Crystal record: K4NiSb2S8 (P-1)

This crystal was derived from K4PdP2S8 (P-1) by replacing Pd by Ni, then replacing P by Sb.

How was it computed?
HSE06: hybrid DFT (our DFT code), gave the structure
G0W0@r2SCAN: many-body GW (VASP), at the HSE06 geometry

Computing times, on virtual CPUs of a shared AMD EPYC server
Method | k-points | One run
HSE06 (our DFT code) | 3×3×2 | 80 s on 2 CPUs
r2SCAN (our DFT code) | 4×4×3 | 2.6 min on 1 CPU
r2SCAN+rVV10 (our DFT code) | 4×4×3 | 66 s on 1 CPU
HISS+SOC (our DFT code) | 3×3×2 | 3.7 min on 8 CPUs
G0W0@r2SCAN (VASP) | 2×2×2 | not given
evGW@r2SCAN (VASP) | 2×2×1 | not given
One run is the wall time to compute the 15-atom cell from scratch, at fixed geometry with those k-points, plus any analysis of its bands, orbitals and charges, which differs between methods. Semilocal runs correct the energies, forces and stresses of HSE06 (our DFT code) and HISS+SOC (our DFT code) for a coarse k-mesh, and a single run's time leaves them out.

The G0W0@r2SCAN gap is rough, as its basis and k-mesh aren't fully converged. The properties listed below are for a state with no moment on Ni. Spin-orbit coupling is left out of the properties listed below, though the crystal holds Sb. The formation energy's elemental references include the S8 molecule. The HSE06 k-mesh is coarse, which can put its gap about 0.05 eV off.

Where are the atoms?
data_K4NiSb2S8
_symmetry_space_group_name_H-M 'P-1'
_symmetry_Int_Tables_number 2
_cell_length_a 6.664
_cell_length_b 7.168
_cell_length_c 9.557
_cell_angle_alpha 83.81
_cell_angle_beta 83.46
_cell_angle_gamma 82.53
loop_
_atom_site_label
_atom_site_fract_x
_atom_site_fract_y
_atom_site_fract_z
Sb1 0.1668 0.2739 0.7385
S1 0.157 0.8139 0.1718
S2 0.7819 0.4397 0.191
S3 0.2419 0.2514 0.4975
S4 0.3094 0.0216 0.8873
K1 0.7401 0.2163 0.4922
K2 0.2928 0.3363 0.1288
Ni1 0 0 0

What does the calculation predict?
Property | HSE06 | G0W0@r2SCAN
Band gap (eV) | 2.81 | 2.57
Formation energy (eV/atom) | −0.807 | n/a
Volume per atom (Å³) | 29.85 | n/a

In HSE06 the gap is nearly direct. evGW@r2SCAN tends to overestimate gaps. The self-consistent evGW@r2SCAN in the program VASP gives a band gap of 3.64 eV. Local-orbital LDA in the program CP2K disagrees on the band gap, giving 0.78 eV. PBEsol in our DFT code disagrees on the band gap, giving 0.90 eV. The machine-learned potential PET-OMat-S has no result, as it relaxes the parent to another structure.

What is known of its stability?
At 0 K, HSE06 finds no imaginary vibration at the zone centre.